Trigonal GaNbS4 from first principles

This crystal was derived from InNbS4 (R-3m; itself made from ZrO2 by substitution) by replacing In by Ga.

PBEsol: plane-wave DFT (VASP), gave the structure
PET-MAD-S 1.6: machine-learned potential, relaxed for itself

Computing times, on virtual CPUs of a shared server
Method | k-points | One run
PBEsol (VASP) | 10×10×10 | 3.9 min on 1 CPU
MS2 (VASP) | 10×10×10 | 4.4 min on 2 CPUs
PET-MAD-S 1.6 | n/a | under 1 s on 1 CPU
One run is the wall time to compute the 6-atom cell from scratch, at fixed geometry with those k-points, plus any analysis of its bands, orbitals and charges, which differs between methods.

A machine-learned potential finds that this structure, once disturbed, distorts and gains at least 208 meV per atom. The density of states is a broadened average over interpolated bands, and can be 20% or more from the value at the Fermi level itself. The formation energy's elemental references include the S8 molecule.

data_GaNbS4
_symmetry_space_group_name_H-M 'R-3m'
_symmetry_Int_Tables_number 166
_cell_length_a 4.262
_cell_length_b 4.262
_cell_length_c 21.336
_cell_angle_alpha 90
_cell_angle_beta 90
_cell_angle_gamma 120
loop_
_atom_site_label
_atom_site_fract_x
_atom_site_fract_y
_atom_site_fract_z
S1 0 0 0.3108
S2 0 0 0.1163
Nb1 0 0 0
Ga1 0 0 0.5

Property | PBEsol | PET-MAD-S 1.6
Formation energy (eV/atom) | −0.468 | −0.519
Volume per atom (Å³) | 18.65 | 19.24
Bulk modulus (GPa) | n/a | 82
Density of states at E_F (states/eV per atom) | 0.41 | n/a

It has no band gap in PBEsol, and the states at the Fermi level are mainly Nb d and S p. Local-orbital optB88-vdW in the program CP2K disagrees on the formation energy, giving −0.654 eV/atom.

At 0 K, PET-MAD-S 1.6 finds a vibration that is very soft or unstable.